Relaxed structures: Y3Au4Si4

The amount of Ag in Y3Au4Si4 was varied, by putting it in place of one Au atom (3-fold site) in cells of 22 and 11 atoms. In each cell the atoms and the lattice relaxed.

Y3Au4Si4 (Immm), relaxed in r2SCAN+SOC (our DFT code):
{"group": "Immm", "cell": {"a": 4.13, "b": 4.204, "c": 24.78}, "sites": [["Au", "4i", 0, 0, 0.2524], ["Au", "4j", 0, 0.5, 0.4059], ["Si", "4i", 0, 0, 0.4528], ["Si", "4j", 0, 0.5, 0.3097], ["Y", "2a", 0, 0, 0], ["Y", "4j", 0, 0.5, 0.1472]]}

Y3Au4Si4 (Immm), relaxed in HISS (our DFT code):
{"group": "Immm", "cell": {"a": 4.114, "b": 4.198, "c": 24.856}, "sites": [["Au", "4i", 0, 0, 0.2524], ["Au", "4j", 0, 0.5, 0.4063], ["Si", "4i", 0, 0, 0.4532], ["Si", "4j", 0, 0.5, 0.3102], ["Y", "2a", 0, 0, 0], ["Y", "4j", 0, 0.5, 0.1478]]}

Y3Au4Si4 (Immm), relaxed in HSE06 (our DFT code):
{"group": "Immm", "cell": {"a": 4.117, "b": 4.208, "c": 24.917}, "sites": [["Au", "4i", 0, 0, 0.2524], ["Au", "4j", 0, 0.5, 0.4063], ["Si", "4i", 0, 0, 0.4531], ["Si", "4j", 0, 0.5, 0.3102], ["Y", "2a", 0, 0, 0], ["Y", "4j", 0, 0.5, 0.1477]]}

Y3Au4Si4 (Immm), relaxed in AM05 (SIESTA):
{"group": "Immm", "cell": {"a": 4.062, "b": 4.2, "c": 24.83}, "sites": [["Au", "4i", 0, 0, 0.2521], ["Au", "4j", 0, 0.5, 0.4061], ["Si", "4i", 0, 0, 0.4531], ["Si", "4j", 0, 0.5, 0.3099], ["Y", "2a", 0, 0, 0], ["Y", "4j", 0, 0.5, 0.1475]]}

Ag substituting for Au (3-fold site) in Y3Au4Si4 (Immm), 12.5% Ag, relaxed in r2SCAN (our DFT code):
22
Lattice="4.1263 4.2129 0 4.1263 -4.2129 0 -2.0632 -2.1065 -12.4632" pbc="T T T"
Si 0.001 -0.007 -11.302
Si 4.126 0.007 -11.302
Au 0 -2.106 -10.117
Ag 4.126 -2.106 -10.127
Y 2.063 -4.213 -8.778
Y 2.063 0 -8.777
Si 0 -2.106 -7.725
Si 4.126 -2.106 -7.721
Au -0.002 -0.003 -6.285
Au 4.128 0.003 -6.285
Au 2.06 -2.106 -6.166
Au 2.066 2.106 -6.166
Si 2.063 0 -4.737
Si 6.189 0 -4.733
Y 4.126 -2.106 -3.673
Y 4.126 2.106 -3.67
Au 2.063 0 -2.351
Au 6.189 0 -2.342
Si 2.063 -2.103 -1.175
Si 2.063 2.103 -1.175
Y 0.009 0 -0.011
Y 4.117 0 -0.011

Ag substituting for Au (3-fold site) in Y3Au4Si4 (Immm), 12.5% Ag, relaxed in PBEsol (our DFT code):
22
Lattice="4.0671 4.1894 0 4.067 -4.1894 0 -2.0335 -2.0947 -12.4142" pbc="T T T"
Si 0.001 -0.004 -11.254
Si 4.066 0.004 -11.254
Au 0 -2.095 -10.08
Ag 4.067 -2.095 -10.087
Y 2.034 -4.189 -8.742
Y 2.034 0 -8.742
Si 0 -2.095 -7.699
Si 4.067 -2.095 -7.698
Au -0.002 -0.002 -6.25
Au 4.069 0.002 -6.25
Au 2.032 -2.094 -6.154
Au 2.035 2.094 -6.154
Si 2.034 0 -4.715
Si 6.101 0 -4.712
Y 4.067 -2.095 -3.661
Y 4.067 2.095 -3.659
Au 2.034 0 -2.339
Au 6.101 0 -2.332
Si 2.033 -2.092 -1.17
Si 2.034 2.092 -1.17
Y 0.007 0.001 -0.01
Y 4.06 -0.001 -0.01

Ag substituting for Au (3-fold site) in Y3Au4Si4 (Immm), 12.5% Ag, relaxed in r2SCAN+SOC (our DFT code):
22
Lattice="4.1261 4.2083 0 4.1261 -4.2083 0 -2.0631 -2.1042 -12.421" pbc="T T T"
Si 0 -0.009 -11.262
Si 4.126 0.009 -11.262
Au 0 -2.104 -10.079
Ag 4.126 -2.104 -10.09
Y 2.063 -4.208 -8.749
Y 2.063 0 -8.747
Si 0 -2.104 -7.692
Si 4.126 -2.104 -7.684
Au -0.002 -0.004 -6.259
Au 4.128 0.004 -6.259
Au 2.06 -2.104 -6.147
Au 2.066 2.104 -6.147
Si 2.063 0 -4.729
Si 6.189 0 -4.724
Y 4.126 -2.104 -3.658
Y 4.126 2.104 -3.655
Au 2.063 0 -2.349
Au 6.189 0 -2.338
Si 2.063 -2.101 -1.177
Si 2.063 2.101 -1.177
Y 0.01 0 -0.014
Y 4.116 0 -0.014

Ag substituting for Au (3-fold site) in Y3Au4Si4 (Immm), 12.5% Ag, relaxed in HISS (our DFT code):
22
Lattice="4.1097 4.2014 0 4.1098 -4.2015 0 -2.0548 -2.1007 -12.4607" pbc="T T T"
Si 0.001 -0.011 -11.309
Si 4.109 0.011 -11.309
Au 0 -2.101 -10.118
Ag 4.11 -2.101 -10.129
Y 2.055 -4.201 -8.764
Y 2.055 0 -8.763
Si 0 -2.101 -7.729
Si 4.11 -2.101 -7.718
Au -0.002 -0.005 -6.278
Au 4.112 0.005 -6.278
Au 2.052 -2.1 -6.166
Au 2.058 2.1 -6.166
Si 2.055 0 -4.73
Si 6.165 0 -4.725
Y 4.11 -2.101 -3.683
Y 4.11 2.101 -3.68
Au 2.055 0 -2.349
Au 6.165 0 -2.337
Si 2.055 -2.097 -1.174
Si 2.054 2.096 -1.174
Y 0.01 0 -0.013
Y 4.1 0 -0.013

Ag substituting for Au (3-fold site) in Y3Au4Si4 (Immm), 12.5% Ag, relaxed in HSE06 (our DFT code):
22
Lattice="4.1127 4.2112 0 4.1127 -4.2113 0 -2.0564 -2.1056 -12.4898" pbc="T T T"
Si 0.001 -0.009 -11.332
Si 4.112 0.009 -11.332
Ag 4.113 -2.106 -10.152
Au 0 -2.106 -10.143
Y 2.056 -4.211 -8.786
Y 2.056 0 -8.785
Si 0 -2.106 -7.748
Si 4.113 -2.106 -7.74
Au -0.002 -0.004 -6.294
Au 4.115 0.004 -6.294
Au 2.054 -2.105 -6.182
Au 2.059 2.105 -6.182
Si 2.056 0 -4.741
Si 6.169 0 -4.736
Y 4.113 -2.106 -3.69
Y 4.113 2.106 -3.688
Au 2.056 0 -2.353
Au 6.169 0 -2.343
Si 2.057 -2.102 -1.177
Si 2.056 2.102 -1.177
Y 0.01 0 -0.013
Y 4.103 0 -0.013

Ag substituting for Au (3-fold site) in Y3Au4Si4 (Immm), 12.5% Ag, relaxed in AM05 (SIESTA):
22
Lattice="4.052 4.2037 0 4.0524 -4.204 0 -2.026 -2.1018 -12.449" pbc="T T T"
Si 0.001 -0.003 -11.29
Si 4.051 0.002 -11.29
Au 0 -2.102 -10.11
Ag 4.052 -2.102 -10.115
Y 2.026 -4.204 -8.759
Y 2.026 0 -8.759
Si 0 -2.102 -7.718
Si 4.052 -2.102 -7.717
Au -0.001 -0.002 -6.271
Au 4.053 0.002 -6.271
Au 2.025 -2.102 -6.168
Au 2.027 2.102 -6.168
Si 2.026 0 -4.732
Si 6.078 0 -4.728
Y 4.052 -2.102 -3.677
Y 4.052 2.102 -3.675
Au 2.026 0 -2.346
Au 6.078 0 -2.338
Si 2.026 -2.099 -1.168
Si 2.026 2.099 -1.168
Y 0.008 0 -0.011
Y 4.044 -0.001 -0.011

Ag substituting for Au (3-fold site) in Y3Au4Si4 (Immm), 25% Ag, relaxed in r2SCAN (our DFT code):
11
Lattice="4.1175 0 0 0 4.2172 0 -2.0587 2.1086 12.5021" pbc="T T T"
Si 2.059 2.109 1.152
Ag 2.059 4.217 2.347
Y 0 2.109 3.715
Si 2.059 4.217 4.758
Au 2.059 2.109 6.194
Au 0 4.217 6.334
Si 0 2.109 7.754
Y 2.059 4.217 8.818
Au 0 2.109 10.142
Si 0 4.217 11.321
Y 2.059 2.109 12.477

Ag substituting for Au (3-fold site) in Y3Au4Si4 (Immm), 25% Ag, relaxed in PBEsol (our DFT code):
11
Lattice="4.0575 0 0 0 4.1933 0 -2.0288 2.0966 12.4448" pbc="T T T"
Si 2.029 2.097 1.155
Ag 2.029 4.193 2.336
Y 0 2.097 3.693
Si 2.029 4.193 4.729
Au 2.029 2.097 6.173
Au 0 4.193 6.291
Si 0 2.097 7.721
Y 2.029 4.193 8.778
Au 0 2.097 10.098
Si 0 4.193 11.271
Y 2.029 2.097 12.424

Ag substituting for Au (3-fold site) in Y3Au4Si4 (Immm), 25% Ag, relaxed in r2SCAN+SOC (our DFT code):
11
Lattice="4.1165 0 0 0 4.2147 0 -2.0582 2.1073 12.4633" pbc="T T T"
Si 2.058 2.107 1.149
Ag 2.058 4.215 2.343
Y 0 2.107 3.706
Si 2.058 4.215 4.754
Au 2.058 2.107 6.179
Au 0 4.215 6.314
Si 0 2.107 7.723
Y 2.058 4.215 8.793
Au 0 2.107 10.105
Si 0 4.215 11.278
Y 2.058 2.107 12.433

Ag substituting for Au (3-fold site) in Y3Au4Si4 (Immm), 25% Ag, relaxed in HISS (our DFT code):
11
Lattice="4.1004 0 0 0 4.2078 0 -2.0502 2.1039 12.5098" pbc="T T T"
Si 2.05 2.104 1.139
Ag 2.05 4.208 2.346
Y 0 2.104 3.735
Si 2.05 4.208 4.763
Au 2.05 2.104 6.206
Au 0 4.208 6.337
Si 0 2.104 7.765
Y 2.05 4.208 8.812
Au 0 2.104 10.149
Si 0 4.208 11.326
Y 2.05 2.104 12.48

Ag substituting for Au (3-fold site) in Y3Au4Si4 (Immm), 25% Ag, relaxed in HSE06 (our DFT code):
11
Lattice="4.104 0 0 0 4.2165 0 -2.052 2.1082 12.534" pbc="T T T"
Si 2.052 2.108 1.147
Ag 2.052 4.216 2.35
Y 0 2.108 3.739
Si 2.052 4.216 4.768
Au 2.052 2.108 6.216
Au 0 4.216 6.348
Si 0 2.108 7.781
Y 2.052 4.216 8.831
Au 0 2.108 10.17
Si 0 4.216 11.349
Y 2.052 2.108 12.505

Ag substituting for Au (3-fold site) in Y3Au4Si4 (Immm), 25% Ag, relaxed in AM05 (SIESTA):
11
Lattice="4.0422 0 0 0 4.2088 0 -2.0211 2.1044 12.4808" pbc="T T T"
Si 2.021 2.104 1.155
Ag 2.021 4.209 2.342
Y 0 2.104 3.714
Si 2.021 4.209 4.746
Au 2.021 2.104 6.191
Au 0 4.209 6.31
Si 0 2.104 7.739
Y 2.021 4.209 8.796
Au 0 2.104 10.127
Si 0 4.209 11.309
Y 2.021 2.104 12.456
